Relaxed structures: CuHgSI

Films of CuHgSI were cut with (010) or (100) faces. Each has the bulk's composition, and bare surfaces. The in-plane lattice was held at the bulk's, and all atoms relaxed.

CuHgSI (Pna21), relaxed in HSE06:
{"group": "Pna2_1", "cell": {"a": 7.23, "b": 8.487, "c": 7.051}, "sites": [["Cu", "4a", 0.0847, 0.1382, 0.9991], ["Hg", "4a", 0.0309, 0.5442, 0.1134], ["I", "4a", 0.0889, 0.1229, 0.3884], ["S", "4a", 0.1066, 0.6543, 0.4162]]}

The (010) surface of CuHgSI (Pna21), 8.3 Å film, relaxed in HSE06:
16
Lattice="7.0545 0 0 0 7.2282 0 0 0 20.3967" pbc="T T F"
S 0.483 4.059 6.884
I 4.509 6.788 6.902
Hg 2.671 4.855 7.089
Cu 0.003 6.07 7.663
S 0.582 0.688 8.837
Cu 7.054 3.012 8.819
I 4.31 3.058 9.244
Hg 2.722 0.364 9.878
Hg 6.249 6.864 10.519
I 0.783 4.17 11.153
Cu 3.526 4.216 11.578
S 4.109 6.54 11.56
Cu 3.53 1.158 12.734
Hg 6.198 2.373 13.307
I 0.982 0.44 13.494
S 4.01 3.169 13.512

The (100) surface of CuHgSI (Pna21), 10.6 Å film, relaxed in HSE06:
24
Lattice="8.4932 0 0 0 7.0545 0 0 0 21.6749" pbc="T T F"
S 7.226 0.65 6.381
I 3.209 0.806 6.466
Hg 8.255 2.575 7.241
Cu 3.211 3.213 7.285
Hg 0.372 6.236 7.288
Cu 5.443 0.13 7.731
I 5.411 4.397 7.766
S 1.317 4.171 8.056
S 5.546 0.639 10.01
I 1.08 0.853 10.196
Cu 1.149 3.612 10.316
Hg 4.552 2.689 10.697
Hg 3.941 6.216 10.978
Cu 7.344 0.084 11.359
I 7.413 4.381 11.479
S 2.947 4.167 11.665
S 7.176 0.644 13.619
I 3.082 0.87 13.909
Cu 3.05 3.657 13.944
Hg 8.121 2.709 14.387
Hg 0.238 6.103 14.434
Cu 5.283 6.74 14.39
I 5.284 4.334 15.209
S 1.267 4.177 15.294

The (100) surface of CuHgSI (Pna21), 10.6 Å film, relaxed in PBEsol:
24
Lattice="8.322 0 0 0 6.9185 0 0 0 21.6749" pbc="T T F"
S 7.066 0.606 6.423
I 3.202 0.772 6.63
Hg 7.999 2.594 7.279
Hg 0.563 6.272 7.415
Cu 3.151 3.107 7.534
Cu 5.443 0.07 7.831
I 5.335 4.304 7.794
S 1.308 4.077 8.169
S 5.472 0.584 10
I 1.054 0.799 10.242
Cu 1.169 3.462 10.328
Hg 4.565 2.747 10.567
Hg 3.757 6.207 11.108
Cu 7.153 0.003 11.347
I 7.268 4.258 11.433
S 2.85 4.043 11.675
S 7.014 0.618 13.506
Cu 2.879 3.53 13.844
I 2.987 0.845 13.881
Cu 5.171 6.566 14.141
Hg 7.759 2.812 14.26
Hg 0.323 6.053 14.396
I 5.121 4.231 15.045
S 1.256 4.066 15.252

The (100) surface of CuHgSI (Pna21), 10.6 Å film, relaxed in r2SCAN:
24
Lattice="8.4775 0 0 0 7.018 0 0 0 21.6749" pbc="T T F"
S 7.223 0.649 6.404
I 3.248 0.845 6.58
Hg 8.277 2.568 7.287
Hg 0.386 6.2 7.355
Cu 3.242 3.221 7.455
I 5.452 4.402 7.723
Cu 5.515 0.133 7.758
S 1.37 4.145 8.152
S 5.576 0.613 9.97
I 1.078 0.845 10.25
Cu 1.18 3.566 10.353
Hg 4.491 2.632 10.681
Hg 3.987 6.141 10.994
Cu 7.297 0.057 11.322
I 7.399 4.354 11.425
S 2.901 4.122 11.705
S 7.108 0.636 13.523
Cu 2.962 3.642 13.917
I 3.026 0.893 13.952
Cu 5.235 6.73 14.22
Hg 8.091 2.691 14.32
Hg 0.201 6.077 14.388
I 5.229 4.354 15.095
S 1.255 4.158 15.271
